Relaxed structures: Rh2Cu5

One point defect at a time was put into Rh2Cu5: Cu vacancy (next to 9 Cu and 3 Rh); Rh vacancy; H interstitial. The perfect cell has 28 atoms. Its lattice was held, and the atoms relaxed.

A neutral Cu vacancy (next to 9 Cu and 3 Rh) in Rh2Cu5 (P-1), 28-atom cell, relaxed in r2SCAN:
27
Lattice="5.7238 2.2281 -0.0084 -0.3723 4.4562 6.7275 -0.3723 -4.4562 6.7275" pbc="T T T"
Rh 4.7 1.466 2.626
Cu 3.821 -0.731 3.574
Cu 3.837 3.722 3.574
Rh 0.623 0.744 4.046
Cu 3.001 1.471 4.57
Cu 5.443 0.734 5.033
Cu -0.262 2.968 5.054
Cu 2.152 -0.754 5.502
Cu 2.159 3.707 5.521
Rh 4.564 -1.467 6.005
Rh 4.573 2.983 5.958
Cu 1.333 -2.974 6.531
Cu 1.315 1.492 6.491
Cu 3.657 0.743 6.948
Cu 3.668 5.193 6.95
Rh 0.427 -0.769 7.464
Rh 0.44 3.71 7.495
Cu 2.819 -1.487 7.945
Cu 2.826 3.008 7.936
Cu -0.455 -2.97 8.415
Cu 5.245 3.718 8.395
Cu 1.964 0.765 8.869
Rh 4.377 1.476 9.354
Cu 1.143 -1.513 9.858
Cu 1.125 2.965 9.856
Rh 0.231 0.76 10.832
Cu 2.64 1.475 11.308

A neutral Cu vacancy (next to 9 Cu and 3 Rh) in Rh2Cu5 (P-1), 28-atom cell, relaxed in PBEsol:
27
Lattice="5.6991 2.219 -0.0079 -0.3702 4.4381 6.6961 -0.3701 -4.4382 6.6961" pbc="T T T"
Rh 4.681 1.461 2.615
Cu 3.805 -0.727 3.56
Cu 3.825 3.708 3.561
Rh 0.62 0.738 4.026
Cu 2.988 1.466 4.548
Cu 5.42 0.73 5.009
Cu -0.261 2.954 5.03
Cu 2.144 -0.75 5.478
Cu 2.15 3.694 5.495
Rh 4.556 2.969 5.936
Rh 4.548 -1.464 5.981
Cu 1.326 -2.96 6.497
Cu 1.31 1.488 6.459
Cu 3.643 0.739 6.918
Cu 3.651 5.172 6.922
Rh 0.421 -0.762 7.425
Rh 0.436 3.698 7.457
Cu 2.807 -1.482 7.907
Cu 2.814 2.995 7.901
Cu -0.45 -2.957 8.377
Cu 5.224 3.705 8.357
Cu 1.958 0.759 8.829
Rh 4.363 1.471 9.314
Cu 1.14 -1.509 9.808
Cu 1.119 2.953 9.807
Rh 0.228 0.754 10.778
Cu 2.629 1.47 11.254

A neutral Rh vacancy in Rh2Cu5 (P-1), 28-atom cell, relaxed in r2SCAN:
27
Lattice="5.7238 2.2281 -0.0084 -0.3723 4.4562 6.7275 -0.3723 -4.4562 6.7275" pbc="T T T"
Cu 2.341 0.763 2.134
Rh 4.76 1.447 2.646
Cu 3.856 -0.748 3.592
Cu 3.838 3.716 3.579
Rh 0.605 0.769 4.095
Cu 3.016 1.468 4.58
Cu -0.247 -1.531 5.026
Cu -0.259 3.012 5.028
Cu 2.153 -0.766 5.504
Cu 2.121 3.707 5.483
Rh 4.584 -1.462 5.948
Rh 4.547 2.997 5.99
Cu 1.297 -2.981 6.46
Cu 1.317 1.493 6.511
Cu 3.65 5.19 6.936
Cu 3.664 0.747 6.975
Rh 0.409 3.697 7.447
Rh 0.419 -0.756 7.458
Cu 2.838 -1.477 7.906
Cu 2.819 2.988 7.959
Cu 5.255 -0.738 8.399
Cu -0.449 1.479 8.441
Cu 1.963 0.751 8.907
Rh 4.392 1.501 9.407
Cu 1.126 -1.456 9.86
Cu 1.125 2.937 9.874
Cu 2.614 1.456 11.296

A neutral Rh vacancy in Rh2Cu5 (P-1), 28-atom cell, relaxed in PBEsol:
27
Lattice="5.6991 2.219 -0.0079 -0.3702 4.4381 6.6961 -0.3701 -4.4382 6.6961" pbc="T T T"
Cu 2.331 0.758 2.125
Rh 4.74 1.447 2.634
Cu 3.842 -0.743 3.576
Cu 3.825 3.702 3.565
Rh 0.601 0.763 4.073
Cu 3.003 1.465 4.558
Cu -0.247 -1.525 5.001
Cu -0.258 2.995 5.006
Cu 2.146 -0.76 5.479
Cu 2.112 3.694 5.46
Rh 4.569 -1.461 5.919
Rh 4.532 2.982 5.966
Cu 1.291 -2.968 6.429
Cu 1.311 1.487 6.48
Cu 3.651 0.741 6.942
Cu 3.637 5.169 6.906
Rh 0.414 -0.752 7.422
Rh 0.403 3.684 7.412
Cu 2.825 -1.473 7.87
Cu 2.807 2.974 7.92
Cu 5.232 -0.734 8.359
Cu -0.447 1.474 8.404
Cu 1.955 0.745 8.867
Rh 4.377 1.497 9.364
Cu 1.12 -1.45 9.814
Cu 1.119 2.925 9.827
Cu 2.602 1.452 11.242

A neutral H interstitial in Rh2Cu5 (P-1), 28-atom cell, relaxed in r2SCAN:
29
Lattice="5.7238 2.2281 -0.0084 -0.3723 4.4562 6.7275 -0.3723 -4.4562 6.7275" pbc="T T T"
Cu 2.338 0.772 2.138
Rh 4.749 1.473 2.618
Cu 3.822 -0.692 3.562
Cu 3.834 3.701 3.585
Rh 0.608 0.76 4.087
Cu 3.008 1.472 4.579
Cu -0.279 -1.481 5.042
Cu -0.245 2.941 5.07
Cu 2.14 -0.757 5.508
Cu 2.161 3.69 5.516
Rh 4.55 -1.457 6.006
Rh 4.561 2.985 5.989
Cu 1.326 -2.974 6.504
Cu 1.321 1.481 6.501
Cu 3.648 0.743 6.947
Cu 3.66 5.187 6.959
Rh 0.412 -0.774 7.451
Rh 0.428 3.689 7.469
Cu 2.821 -1.466 7.939
Cu 2.825 2.988 7.933
Cu -0.466 -2.971 8.411
Cu 5.257 3.708 8.395
Cu 1.962 0.754 8.853
Rh 4.354 1.453 9.348
Cu 1.135 -1.487 9.858
Cu 1.141 2.975 9.855
Rh 0.281 0.782 10.81
H 4.304 2.252 11.038
Cu 2.62 1.452 11.322

A neutral H interstitial in Rh2Cu5 (P-1), 28-atom cell, relaxed in PBEsol:
29
Lattice="5.6991 2.219 -0.0079 -0.3702 4.4381 6.6961 -0.3701 -4.4382 6.6961" pbc="T T T"
Cu 2.33 0.765 2.129
Rh 4.732 1.469 2.61
Cu 3.808 -0.69 3.548
Cu 3.821 3.689 3.57
Rh 0.603 0.755 4.067
Cu 2.995 1.469 4.557
Cu -0.277 -1.476 5.018
Cu -0.246 2.93 5.045
Cu 2.134 -0.753 5.483
Cu 2.152 3.678 5.491
Rh 4.536 -1.452 5.985
Rh 4.545 2.972 5.964
Cu 1.319 -2.96 6.473
Cu 1.314 1.476 6.469
Cu 3.634 0.739 6.914
Cu 3.647 5.166 6.928
Rh 0.409 -0.767 7.414
Rh 0.424 3.676 7.432
Cu 2.809 -1.462 7.902
Cu 2.813 2.974 7.896
Cu -0.461 -2.959 8.374
Cu 5.235 3.694 8.357
Cu 1.956 0.749 8.813
Rh 4.34 1.448 9.302
Cu 1.129 -1.482 9.811
Cu 1.136 2.961 9.808
Rh 0.275 0.775 10.757
H 4.276 2.241 10.985
Cu 2.608 1.449 11.269
